Relaxed structures: Ta8Ir8Al15Pb

A second Pb atom was put on Al sites at different distances from the first, in Pb-doped TaIrAl2. All runs used one cell of 32 atoms, in which the atoms and the lattice relaxed.

Ta8Ir8Al15Pb (I4mm), relaxed in r2SCAN:
{"group": "I4mm", "cell": {"a": 8.294, "c": 14.223}, "sites": [["Al", "2a", 0, 0, 0.3608], ["Al", "2a", 0, 0, 0.6419], ["Al", "2a", 0, 0, 0.8605], ["Al", "4b", 0, 0.5, 0.1417], ["Al", "4b", 0, 0.5, 0.3582], ["Al", "8c", 0.2445, 0.2445, 0.6418], ["Al", "8c", 0.2495, 0.2495, 0.3597], ["Ir", "8d", 0, 0.2492, 0.7524], ["Ir", "8d", 0, 0.2528, 0.2535], ["Pb", "2a", 0, 0, 0.1284], ["Ta", "8d", 0, 0.2491, 0.4993], ["Ta", "8d", 0, 0.2584, 0.9954]]}

Ta8Ir8Al15Pb (I4mm), relaxed in PBEsol:
{"group": "I4mm", "cell": {"a": 8.258, "c": 14.23}, "sites": [["Al", "2a", 0, 0, 0.3611], ["Al", "2a", 0, 0, 0.6413], ["Al", "2a", 0, 0, 0.8613], ["Al", "4b", 0, 0.5, 0.1413], ["Al", "4b", 0, 0.5, 0.3587], ["Al", "8c", 0.2445, 0.2445, 0.6413], ["Al", "8c", 0.2495, 0.2495, 0.3603], ["Ir", "8d", 0, 0.2491, 0.7526], ["Ir", "8d", 0, 0.2527, 0.2535], ["Pb", "2a", 0, 0, 0.1283], ["Ta", "8d", 0, 0.2492, 0.499], ["Ta", "8d", 0, 0.2586, 0.9954]]}

Ta4Ir4Al7Pb (Fmm2), close pair, relaxed in r2SCAN:
{"group": "Fmm2", "cell": {"a": 11.771, "b": 11.775, "c": 14.412}, "sites": [["Al", "8c", 0, 0.1192, 0.4821], ["Al", "8c", 0, 0.1233, 0.7644], ["Al", "8c", 0, 0.1245, 0.2634], ["Al", "16e", 0.2434, 0.1259, 0.482], ["Al", "16e", 0.2496, 0.1238, 0.7664], ["Ir", "8d", 0.1239, 0, 0.3709], ["Ir", "8d", 0.1278, 0, 0.8702], ["Ir", "16e", 0.1259, 0.2481, 0.3676], ["Pb", "8c", 0, 0.1319, 0.9957], ["Ta", "8d", 0.124, 0, 0.6264], ["Ta", "8d", 0.1326, 0, 0.1315], ["Ta", "16e", 0.1289, 0.2453, 0.6317]]}

Ta4Ir4Al7Pb (Fmm2), close pair, relaxed in PBEsol:
{"group": "Fmm2", "cell": {"a": 11.736, "b": 11.738, "c": 14.374}, "sites": [["Al", "8c", 0, 0.1193, 0.4827], ["Al", "8c", 0, 0.1233, 0.7642], ["Al", "8c", 0, 0.1246, 0.2624], ["Al", "16e", 0.2435, 0.1258, 0.4825], ["Al", "16e", 0.2496, 0.1238, 0.7659], ["Ir", "8d", 0.1238, 0, 0.3706], ["Ir", "8d", 0.1279, 0, 0.8706], ["Ir", "16e", 0.1258, 0.248, 0.3678], ["Pb", "8c", 0, 0.1317, 0.9961], ["Ta", "8d", 0.1239, 0, 0.6266], ["Ta", "8d", 0.1332, 0, 0.1312], ["Ta", "16e", 0.1292, 0.2451, 0.6316]]}

Ta4Ir4Al7Pb (I4/mmm), middle pair, relaxed in r2SCAN:
{"group": "I4/mmm", "cell": {"a": 8.361, "c": 14.278}, "sites": [["Al", "4e", 0, 0, 0.3584], ["Al", "8g", 0, 0.5, 0.1438], ["Al", "16m", 0.244, 0.244, 0.3588], ["Ir", "16n", 0, 0.2515, 0.2501], ["Pb", "4e", 0, 0, 0.1232], ["Ta", "8i", 0, 0.2727, 0], ["Ta", "8j", 0, 0.2467, 0.5]]}

Ta4Ir4Al7Pb (I4/mmm), middle pair, relaxed in PBEsol:
{"group": "I4/mmm", "cell": {"a": 8.335, "c": 14.244}, "sites": [["Al", "4e", 0, 0, 0.3586], ["Al", "8g", 0, 0.5, 0.1436], ["Al", "16m", 0.2441, 0.2441, 0.3594], ["Ir", "16n", 0, 0.2513, 0.2496], ["Pb", "4e", 0, 0, 0.1221], ["Ta", "8i", 0, 0.2741, 0], ["Ta", "8j", 0, 0.2464, 0.5]]}

Ta4Ir4Al7Pb (C2/m), far pair, relaxed in r2SCAN:
{"group": "C2/m", "cell": {"a": 11.795, "b": 11.824, "c": 9.258, "beta": 129.35}, "sites": [["Al", "4i", 0.0182, 0.5, 0.2844], ["Al", "4i", 0.2297, 0.5, 0.7196], ["Al", "4i", 0.2398, 0, 0.719], ["Al", "8j", 0.0188, 0.255, 0.2864], ["Al", "8j", 0.2334, 0.2488, 0.7174], ["Ir", "4h", 0, 0.1291, 0.5], ["Ir", "4h", 0, 0.3761, 0.5], ["Ir", "8j", 0.2478, 0.374, 0.4994], ["Pb", "4i", 0.0004, 0, 0.2531], ["Ta", "4g", 0, 0.137, 0], ["Ta", "4g", 0, 0.3772, 0], ["Ta", "8j", 0.2398, 0.3711, 0.9904]]}

Ta4Ir4Al7Pb (C2/m), far pair, relaxed in PBEsol:
{"group": "C2/m", "cell": {"a": 11.752, "b": 11.784, "c": 9.235, "beta": 129.28}, "sites": [["Al", "4i", 0.0178, 0.5, 0.2834], ["Al", "4i", 0.2308, 0.5, 0.7218], ["Al", "4i", 0.2399, 0, 0.7194], ["Al", "8j", 0.0183, 0.255, 0.2854], ["Al", "8j", 0.2338, 0.2487, 0.7182], ["Ir", "4h", 0, 0.1288, 0.5], ["Ir", "4h", 0, 0.3762, 0.5], ["Ir", "8j", 0.2482, 0.3741, 0.5003], ["Pb", "4i", 0.0001, 0, 0.748], ["Ta", "4g", 0, 0.138, 0], ["Ta", "4g", 0, 0.3774, 0], ["Ta", "8j", 0.2396, 0.3708, 0.9906]]}
